Relaxed structures: MnCo2Ge

In MnCo2Ge, one Ge atom in 8 was replaced by Ag or Pt. All runs used one cell of 32 atoms, in which the atoms and the lattice relaxed.

Ag substituting for Ge in MnCo2Ge (Fm-3m), 1 in 8, spin-polarized, relaxed in r2SCAN:
{"group": "Fm-3m", "cell": {"a": 11.432}, "sites": [["Ag", "4b", 0, 0, 0.5], ["Co", "32f", 0.1251, 0.1251, 0.1251], ["Co", "32f", 0.128, 0.128, 0.372], ["Ge", "4a", 0, 0, 0], ["Ge", "24d", 0, 0.25, 0.25], ["Mn", "8c", 0.25, 0.25, 0.25], ["Mn", "24e", 0, 0, 0.25]]}

Ag substituting for Ge in MnCo2Ge (Fm-3m), 1 in 8, spin-polarized, relaxed in PBEsol:
{"group": "Fm-3m", "cell": {"a": 11.327}, "sites": [["Ag", "4b", 0, 0, 0.5], ["Co", "32f", 0.1244, 0.1244, 0.1244], ["Co", "32f", 0.1303, 0.1303, 0.3697], ["Ge", "4a", 0, 0, 0], ["Ge", "24d", 0, 0.25, 0.25], ["Mn", "8c", 0.25, 0.25, 0.25], ["Mn", "24e", 0, 0, 0.2533]]}

Ag substituting for Ge in MnCo2Ge (Fm-3m), 1 in 8, spin-polarized, relaxed in r2SCAN+rVV10:
{"group": "Fm-3m", "cell": {"a": 11.387}, "sites": [["Ag", "4b", 0, 0, 0.5], ["Co", "32f", 0.125, 0.125, 0.125], ["Co", "32f", 0.1286, 0.1286, 0.3714], ["Ge", "4a", 0, 0, 0], ["Ge", "24d", 0, 0.25, 0.25], ["Mn", "8c", 0.25, 0.25, 0.25], ["Mn", "24e", 0, 0, 0.2508]]}

Pt substituting for Ge in MnCo2Ge (Fm-3m), 1 in 8, spin-polarized, relaxed in r2SCAN:
{"group": "Fm-3m", "cell": {"a": 11.43}, "sites": [["Co", "32f", 0.1251, 0.1251, 0.1251], ["Co", "32f", 0.127, 0.127, 0.373], ["Ge", "4a", 0, 0, 0], ["Ge", "24d", 0, 0.25, 0.25], ["Mn", "8c", 0.25, 0.25, 0.25], ["Mn", "24e", 0, 0, 0.2505], ["Pt", "4b", 0, 0, 0.5]]}

Pt substituting for Ge in MnCo2Ge (Fm-3m), 1 in 8, spin-polarized, relaxed in PBEsol:
{"group": "Fm-3m", "cell": {"a": 11.316}, "sites": [["Co", "32f", 0.1243, 0.1243, 0.1243], ["Co", "32f", 0.1304, 0.1304, 0.3696], ["Ge", "4a", 0, 0, 0], ["Ge", "24d", 0, 0.25, 0.25], ["Mn", "8c", 0.25, 0.25, 0.25], ["Mn", "24e", 0, 0, 0.2556], ["Pt", "4b", 0, 0, 0.5]]}

Pt substituting for Ge in MnCo2Ge (Fm-3m), 1 in 8, spin-polarized, relaxed in r2SCAN+rVV10:
{"group": "Fm-3m", "cell": {"a": 11.388}, "sites": [["Co", "32f", 0.1251, 0.1251, 0.1251], ["Co", "32f", 0.1271, 0.1271, 0.3729], ["Ge", "4a", 0, 0, 0], ["Ge", "24d", 0, 0.25, 0.25], ["Mn", "8c", 0.25, 0.25, 0.25], ["Mn", "24e", 0, 0, 0.2508], ["Pt", "4b", 0, 0, 0.5]]}
